Relaxed structures: ScSnSbTe4

In a sheet of ScSnSbTe4, every Te atom was replaced by S or Se. Each began in the structure of ScSnSbTe4, and the atoms and the in-plane lattice relaxed within its symmetry.

A sheet of ScSnSbTe4, relaxed in PBEsol (GPAW):
7
Lattice="4.2354 0 0 -2.1177 3.6679 0 0 0 23.9988" pbc="T T F"
Te 0 0 6.624
Sc 2.118 1.223 8.056
Te 0 2.445 9.875
Sn 0 0 11.856
Te 2.118 1.223 13.718
Sb 0 2.445 15.707
Te 0 0 17.365

A sheet of ScSnSbTe4, relaxed in r2SCAN (VASP):
7
Lattice="4.3053 0 0 -2.1527 3.7285 0 0 0 23.9988" pbc="T T F"
Te 0 0 6.577
Sc 2.153 1.243 8.003
Te 0 2.486 9.864
Sn 0 0 11.86
Te 2.153 1.243 13.735
Sb 0 2.486 15.754
Te 0 0 17.408

A sheet of ScSnSbTe4, relaxed in LDA (CP2K):
7
Lattice="4.2207 0 0 -2.1104 3.6552 0 0 0 23.9988" pbc="T T F"
Te 0 0 6.663
Sc 2.11 1.218 8.076
Te 0 2.437 9.877
Sn 0 0 11.85
Te 2.11 1.218 13.686
Sb 0 2.437 15.69
Te 0 0 17.358

A sheet of ScSnSbS4, relaxed in PBEsol (GPAW):
7
Lattice="3.8395 0 0 -1.9198 3.3251 0 0 0 22.5802" pbc="T T F"
S 0 0 6.55
Sc 1.92 1.108 7.673
S 0 2.217 9.307
Sn 0 0 11.126
S 1.92 1.108 12.852
Sb 0 2.217 14.681
S 0 0 16.095

A sheet of ScSnSbS4, relaxed in PBE (VASP):
7
Lattice="3.9047 0 0 -1.9523 3.3816 0 0 0 22.5802" pbc="T T F"
S 0 0 6.503
Sc 1.952 1.127 7.618
S 0 2.254 9.281
Sn 0 0 11.124
S 1.952 1.127 12.879
Sb 0 2.254 14.732
S 0 0 16.147

A sheet of ScSnSbS4, relaxed in LDA (CP2K):
7
Lattice="3.8128 0 0 -1.9064 3.302 0 0 0 22.5802" pbc="T T F"
S 0 0 6.594
Sc 1.906 1.101 7.707
S 0 2.201 9.312
Sn 0 0 11.125
S 1.906 1.101 12.817
Sb 0 2.201 14.65
S 0 0 16.079

A sheet of ScSnSbSe4, relaxed in PBEsol (GPAW):
7
Lattice="3.9854 0 0 -1.9927 3.4515 0 0 0 23.0765" pbc="T T F"
Se 0 0 6.545
Sc 1.993 1.15 7.786
Se 0 2.301 9.489
Sn 0 0 11.379
Se 1.993 1.15 13.155
Sb 0 2.301 15.054
Se 0 0 16.574

A sheet of ScSnSbSe4, relaxed in r2SCAN (VASP):
7
Lattice="4.0372 0 0 -2.0186 3.4963 0 0 0 23.0765" pbc="T T F"
Se 0 0 6.513
Sc 2.019 1.165 7.745
Se 0 2.331 9.483
Sn 0 0 11.381
Se 2.019 1.165 13.169
Sb 0 2.331 15.091
Se 0 0 16.601

A sheet of ScSnSbSe4, relaxed in LDA (CP2K):
7
Lattice="3.9615 0 0 -1.9807 3.4307 0 0 0 23.0765" pbc="T T F"
Se 0 0 6.591
Sc 1.981 1.144 7.82
Se 0 2.287 9.504
Sn 0 0 11.378
Se 1.981 1.144 13.121
Sb 0 2.287 15.022
Se 0 0 16.547
